Monoclinic Ba2Mg2TeSe3 from first principles

Ba2Mg2TeSe3 was modelled from BaSrTe2 (R3m) by replacing Sr by Mg, then replacing 75% of the Te by Se in an ordered pattern.

How was it computed?
The geometry is from r2SCAN (our DFT code, 500 eV cutoff) under symmetry constraints. Single-point runs followed with the hybrid HSE06 (our DFT code). Values from PBEsol (our DFT code) follow a separate relaxation.

Computing times, on virtual CPUs of a shared AMD EPYC server
Method | k-points | One run
r2SCAN (our DFT code) | 6×3×3 | 84 s on 1 CPU
PBEsol (our DFT code) | 6×3×3 | 41 s on 1 CPU
TASK (GPAW) | 6×3×3 | not given
HSE06 (our DFT code) | 3×2×2 | 61 s on 1 CPU
One run is the wall time to compute the 8-atom cell from scratch, at fixed geometry with those k-points, plus any analysis of its bands, orbitals and charges, which differs between methods.

Spin-orbit coupling is left out of the properties listed below, though the crystal holds Te.

Where are the atoms?
{"space_group": "Pm (No. 6)", "abc_angstrom": [7.433, 4.266, 7.777], "angles": [90, 108.39, 90], "sites": [["Mg", "1b", 0.6843, 0.5, 0.5117], ["Mg", "1a", 0.1497, 0, 0.5115], ["Se", "1b", 0.0697, 0.5, 0.7105], ["Se", "1a", 0.5735, 0, 0.7107], ["Se", "1a", 0.7674, 0, 0.2998], ["Te", "1b", 0.2694, 0.5, 0.3041], ["Ba", "1a", 0.9907, 0, 0.9904], ["Ba", "1b", 0.5058, 0.5, 0.9932]]}

What does the calculation predict?
Property | r2SCAN | HSE06 | PBEsol
Band gap (eV) | 2.06 | 2.45 | 1.59
Formation energy (eV/atom) | −1.685 | n/a | −1.464
Volume per atom (Å³) | 29.25 | n/a | 28.23
Mean static permittivity | 16.6 | n/a | 16.0

In r2SCAN the gap is nearly direct in this ordered cell; the valence edge is mainly Se p and Te p; the conduction edge is mainly Ba d.

What is known of its stability?
At 0 K, r2SCAN finds no imaginary vibration at the zone centre. Its r2SCAN energy of mixing from BaMgTe2 and BaMgSe2 in the R3m structure is +10 meV/atom.